Relaxed structures: RhIn

In RhIn, one Rh atom in 16 was replaced by Sn, Sb or Pb. All runs used one cell of 32 atoms, in which the atoms and the lattice relaxed.

Sn substituting for Rh in RhIn (Pm-3m), 1 in 16, relaxed in r2SCAN:
{"group": "Fm-3m", "cell": {"a": 12.931}, "sites": [["In", "32f", 0.1232, 0.1232, 0.3768], ["In", "32f", 0.1304, 0.1304, 0.1304], ["Rh", "4b", 0, 0, 0.5], ["Rh", "8c", 0.25, 0.25, 0.25], ["Rh", "24d", 0, 0.25, 0.25], ["Rh", "24e", 0, 0, 0.2472], ["Sn", "4a", 0, 0, 0]]}

Sn substituting for Rh in RhIn (Pm-3m), 1 in 16, relaxed in PBEsol:
{"group": "Fm-3m", "cell": {"a": 12.868}, "sites": [["In", "32f", 0.1233, 0.1233, 0.3767], ["In", "32f", 0.1303, 0.1303, 0.1303], ["Rh", "4b", 0, 0, 0.5], ["Rh", "8c", 0.25, 0.25, 0.25], ["Rh", "24d", 0, 0.25, 0.25], ["Rh", "24e", 0, 0, 0.2474], ["Sn", "4a", 0, 0, 0]]}

Sn substituting for Rh in RhIn (Pm-3m), 1 in 16, relaxed in HSE06:
{"group": "Fm-3m", "cell": {"a": 12.907}, "sites": [["In", "32f", 0.1229, 0.1229, 0.3771], ["In", "32f", 0.1304, 0.1304, 0.1304], ["Rh", "4b", 0, 0, 0.5], ["Rh", "8c", 0.25, 0.25, 0.25], ["Rh", "24d", 0, 0.25, 0.25], ["Rh", "24e", 0, 0, 0.2477], ["Sn", "4a", 0, 0, 0]]}

Sb substituting for Rh in RhIn (Pm-3m), 1 in 16, relaxed in r2SCAN:
{"group": "Fm-3m", "cell": {"a": 12.943}, "sites": [["In", "32f", 0.1233, 0.1233, 0.3767], ["In", "32f", 0.1308, 0.1308, 0.1308], ["Rh", "4b", 0, 0, 0.5], ["Rh", "8c", 0.25, 0.25, 0.25], ["Rh", "24d", 0, 0.25, 0.25], ["Rh", "24e", 0, 0, 0.2481], ["Sb", "4a", 0, 0, 0]]}

Sb substituting for Rh in RhIn (Pm-3m), 1 in 16, relaxed in PBEsol:
{"group": "Fm-3m", "cell": {"a": 12.879}, "sites": [["In", "32f", 0.1234, 0.1234, 0.3766], ["In", "32f", 0.1306, 0.1306, 0.1306], ["Rh", "4b", 0, 0, 0.5], ["Rh", "8c", 0.25, 0.25, 0.25], ["Rh", "24d", 0, 0.25, 0.25], ["Rh", "24e", 0, 0, 0.248], ["Sb", "4a", 0, 0, 0]]}

Sb substituting for Rh in RhIn (Pm-3m), 1 in 16, relaxed in HSE06:
{"group": "Fm-3m", "cell": {"a": 12.917}, "sites": [["In", "32f", 0.123, 0.123, 0.377], ["In", "32f", 0.1306, 0.1306, 0.1306], ["Rh", "4b", 0, 0, 0.5], ["Rh", "8c", 0.25, 0.25, 0.25], ["Rh", "24d", 0, 0.25, 0.25], ["Rh", "24e", 0, 0, 0.2483], ["Sb", "4a", 0, 0, 0]]}

Pb substituting for Rh in RhIn (Pm-3m), 1 in 16, relaxed in r2SCAN:
{"group": "Fm-3m", "cell": {"a": 12.959}, "sites": [["In", "32f", 0.1232, 0.1232, 0.3768], ["In", "32f", 0.1312, 0.1312, 0.1312], ["Pb", "4a", 0, 0, 0], ["Rh", "4b", 0, 0, 0.5], ["Rh", "8c", 0.25, 0.25, 0.25], ["Rh", "24d", 0, 0.25, 0.25], ["Rh", "24e", 0, 0, 0.2493]]}

Pb substituting for Rh in RhIn (Pm-3m), 1 in 16, relaxed in PBEsol:
{"group": "Fm-3m", "cell": {"a": 12.895}, "sites": [["In", "32f", 0.1233, 0.1233, 0.3767], ["In", "32f", 0.1311, 0.1311, 0.1311], ["Pb", "4a", 0, 0, 0], ["Rh", "4b", 0, 0, 0.5], ["Rh", "8c", 0.25, 0.25, 0.25], ["Rh", "24d", 0, 0.25, 0.25], ["Rh", "24e", 0, 0, 0.2492]]}

Pb substituting for Rh in RhIn (Pm-3m), 1 in 16, relaxed in HSE06:
{"group": "Fm-3m", "cell": {"a": 12.934}, "sites": [["In", "32f", 0.1228, 0.1228, 0.3772], ["In", "32f", 0.1312, 0.1312, 0.1312], ["Pb", "4a", 0, 0, 0], ["Rh", "4b", 0, 0, 0.5], ["Rh", "8c", 0.25, 0.25, 0.25], ["Rh", "24d", 0, 0.25, 0.25], ["Rh", "24e", 0, 0, 0.2495]]}
